Relaxed structures: CoNiCu

Films of CoNiCu with (100) faces were cut to different thicknesses. Each has the bulk's composition, and bare surfaces. Indices refer to the conventional cell of the ordered crystal (Imm2). The in-plane lattice was held at the bulk's, and all atoms relaxed.

The (100) surface of CoNiCu (Imm2), 3.7 Å film, spin-polarized, relaxed in PBEsol (VASP):
9
Lattice="3.52 0 0 0 7.4124 0 0 0 15.4589" pbc="T T F"
Cu 1.76 3.702 6.504
Ni 1.76 1.257 6.596
Co 1.76 6.172 6.668
Cu 0 0.03 7.729
Co 0 2.472 7.729
Ni 0 4.885 7.729
Co 1.76 6.172 8.791
Ni 1.76 1.257 8.863
Cu 1.76 3.702 8.955

The (100) surface of CoNiCu (Imm2), 4.9 Å film, spin-polarized, relaxed in PBEsol (VASP):
12
Lattice="3.52 0 0 0 7.4124 0 0 0 16.6883" pbc="T T F"
Cu 1.76 3.687 6.449
Ni 1.76 1.235 6.668
Co 1.76 6.191 6.724
Ni 0 4.928 7.603
Co 0 2.47 7.673
Cu 0 0.02 7.764
Cu 1.76 3.726 8.925
Co 1.76 6.176 9.016
Ni 1.76 1.222 9.085
Co 0 2.485 9.964
Ni 0 4.941 10.02
Cu 0 7.393 10.239

The (100) surface of CoNiCu (Imm2), 6.1 Å film, spin-polarized, relaxed in PBEsol (VASP):
15
Lattice="3.52 0 0 0 7.4124 0 0 0 17.9178" pbc="T T F"
Cu 1.76 3.689 6.494
Ni 1.76 1.248 6.624
Co 1.76 6.162 6.677
Cu 0 0.011 7.7
Co 0 2.474 7.72
Ni 0 4.927 7.664
Ni 1.76 1.266 8.959
Cu 1.76 3.725 8.959
Co 1.76 6.168 8.959
Cu 0 0.011 10.217
Co 0 2.474 10.197
Ni 0 4.927 10.254
Co 1.76 6.162 11.241
Ni 1.76 1.248 11.294
Cu 1.76 3.689 11.424
